Crystal record: Rb2Co3S4 (Fmmm)

Rb2Co3S4 was built from Rb2Ni3S4 (Fmmm) by replacing Ni by Co.

Method
The geometry is from r2SCAN (VASP, 500 eV cutoff) under symmetry constraints. Single-point runs followed with the hybrid HSE06 (VASP). Values from PBEsol (VASP) and the machine-learned potential SevenNet-0 follow a separate relaxation.

Computing times, on virtual CPUs of a shared AMD EPYC server
Method | k-points | One run
r2SCAN (VASP) | 7×7×7 | not given
r2SCAN (GPAW) | 7×7×7 | 37 min on 8 CPUs
PBEsol (VASP) | 7×7×7 | not given
HSE06 (VASP) | 4×4×4 | not given
SevenNet-0 | n/a | under 1 s on 1 CPU
One run is the wall time to compute the 9-atom cell from scratch, at fixed geometry with those k-points, plus any analysis of its bands, orbitals and charges, which differs between methods.

The formation energy's elemental references include the S8 molecule. The spins were started parallel, and another order may lie lower.

Properties
Property | r2SCAN | HSE06 | PBEsol | SevenNet-0
Band gap (eV) | 1.22 | 2.53 | 0.77 | n/a
Formation energy (eV/atom) | −0.836 | n/a | −0.732 | −0.610
Spin moment per atom (μB) | 0.33 | 0.33 | 0.33 | n/a
Volume per atom (Å³) | 22.03 | n/a | 21.21 | 21.20
Bulk modulus (GPa) | n/a | n/a | n/a | 22
Harmonic-mean electron mass (m_e) | 1.096 | n/a | n/a | n/a

In r2SCAN the valence edge is mainly Co d; the conduction edge is mainly Co d and S p.

Stability
At 0 K, SevenNet-0 finds it unstable, with imaginary vibration at the zone centre (down to 57i cm⁻¹).

Structure
Orthorhombic, Fmmm (No. 69), with a = 5.737 Å, b = 9.784 Å, c = 14.129 Å
S 16m (0, 0.167, 0.1035)
Co 4a (0, 0, 0), 8e (1/4, 1/4, 0)
Rb 8i (0, 0, 0.3374)